Hf5S4 (I4/m)

This crystal was built from Hf5Te4 (I4/m) by replacing Te by S.

How was it computed?
We optimised the atoms and lattice with plane-wave r2SCAN in our DFT code, keeping the symmetry. For comparison we relaxed it with the hybrid HSE06 (our DFT code), PBEsol (VASP) and the machine-learned potential PET-OMat-S.

Computing times, on virtual CPUs of a shared AMD EPYC server
Method | k-points | One run
r2SCAN (our DFT code) | 8×8×8 | 2.4 min on 1 CPU
r2SCAN (GPAW) | 8×8×8 | not given
PBEsol (VASP) | 8×8×8 | not given
r2SCAN+SOC (our DFT code) | 8×8×8 | 1.9 min on 4 CPUs
HSE06 (our DFT code) | 8×8×8 | 72 s on 16 CPUs
PET-OMat-S | n/a | under 1 s on 1 CPU
One run is the wall time to compute the 9-atom cell from scratch, at fixed geometry with those k-points, plus any analysis of its bands, orbitals and charges, which differs between methods.

The formation energy's elemental references include the S8 molecule. HSE06 tends to make a metal's bands too wide and its moments too large, so a GGA is often nearer to measurement. The density of states is a broadened average over interpolated bands, and can be 20% or more from the value at the Fermi level itself.

What does the calculation predict?
Formation energy (eV/atom): r2SCAN gives −1.258, HSE06 gives −1.195, PBEsol gives −1.239, PET-OMat-S gives −1.110
Volume per atom (Å³): r2SCAN gives 19.56, HSE06 gives 19.60, PBEsol gives 18.96, PET-OMat-S gives 19.43
Bulk modulus (GPa): PET-OMat-S gives 102
Density of states at E_F (states/eV per atom): r2SCAN gives 0.43, HSE06 gives 0.30, PBEsol gives 0.47

It has no band gap in r2SCAN, and the states at the Fermi level are mainly Hf d. It has none in HSE06 either. With 11×11×11 k-points in place of 8×8×8, r2SCAN gives a density of states at E_F of 0.47 states/eV per atom. VdW-DF2 in the program VASP disagrees on the volume per atom, giving 21.03 Å³.

What is known of its stability?
At 0 K, PET-OMat-S finds no imaginary vibration in a supercell of 36 atoms.

Where are the atoms?
data_Hf5S4
_symmetry_space_group_name_H-M 'I4/m'
_symmetry_Int_Tables_number 87
_cell_length_a 10.155
_cell_length_b 10.155
_cell_length_c 3.413
_cell_angle_alpha 90
_cell_angle_beta 90
_cell_angle_gamma 90
loop_
_atom_site_label
_atom_site_fract_x
_atom_site_fract_y
_atom_site_fract_z
S1 0.0565 0.2635 0
Hf1 0 0 0
Hf2 0.2983 0.3687 0